Tetragonal Nb3Co2Cu from first principles

This crystal was derived from Ti3Co2Cu (P4/mmm) by replacing Ti by Nb.

How was it computed?
r2SCAN: meta-GGA DFT (our DFT code), gave the structure
HSE06: hybrid DFT (our DFT code), relaxed for itself
PBEsol: plane-wave DFT (our DFT code), relaxed for itself

Computing times, on virtual CPUs of a shared AMD EPYC server
Method | k-points | One run
r2SCAN (our DFT code) | 13×13×5 | 38 s on 1 CPU
r2SCAN (VASP) | 13×13×5 | not given
PBEsol (our DFT code) | 13×13×5 | 27 s on 1 CPU
r2SCAN (our DFT code, second run) | 13×13×5 | 19 s on 1 CPU
HSE06 (our DFT code) | 11×11×4 | 35 s on 6 CPUs
RPA@r2SCAN (VASP) | n/a | not given
One run is the wall time to compute the 6-atom cell from scratch, at fixed geometry with those k-points, plus any analysis of its bands, orbitals and charges, which differs between methods. The RPA's time for a cell covers about twenty starts of its program, on the primitive cell and several k-meshes, which count as one run.

The cell's proportions changed by 34% as it relaxed. The properties listed below are for a state with no moment on Co. HSE06 tends to make a metal's bands too wide and its moments too large, so a GGA is often nearer to measurement. The density of states is a broadened average over interpolated bands, and can be 20% or more from the value at the Fermi level itself.

Where are the atoms?
The crystal is tetragonal (P4/mmm). Its primitive cell in extended XYZ format, in Å:
6
Lattice="0 2.751 0 0 0 2.751 11.2369 0 0" pbc="T T T"
Nb 0 0 0
Nb 3.611 0 0
Nb 7.626 0 0
Co 1.832 1.376 1.376
Co 9.405 1.376 1.376
Cu 5.618 1.376 1.376

What is known of its stability?
At 0 K, PBEsol finds no imaginary vibration at the zone centre. In r2SCAN it is unstable against its elements. The RPA's numerical error is about 5 meV per atom in a crystal with a clear gap and 15 in one without, or at times three times that, so it doesn't resolve smaller differences. Its formation energies count from magnetic elements whose own energies can be 0.1 to 0.2 eV per atom off. In RPA@r2SCAN (VASP), at the r2SCAN geometry, this crystal's formation energy from the elements is 0.036 eV/atom.

What does the calculation predict?
Formation energy (eV/atom): r2SCAN gives 0.073, HSE06 gives 0.236, PBEsol gives −0.027
Volume per atom (Å³): r2SCAN gives 14.17, HSE06 gives 14.08, PBEsol gives 13.90
Bulk modulus (GPa): PBEsol gives 205
Density of states at E_F (states/eV per atom): r2SCAN gives 0.94, HSE06 gives 0.65, PBEsol gives 0.98
Shear modulus (GPa): PBEsol gives 55
Debye temperature from elasticity (K): PBEsol gives 342

It has no band gap in r2SCAN, and the states at the Fermi level are mainly Nb d and Co d. It has none in HSE06 either.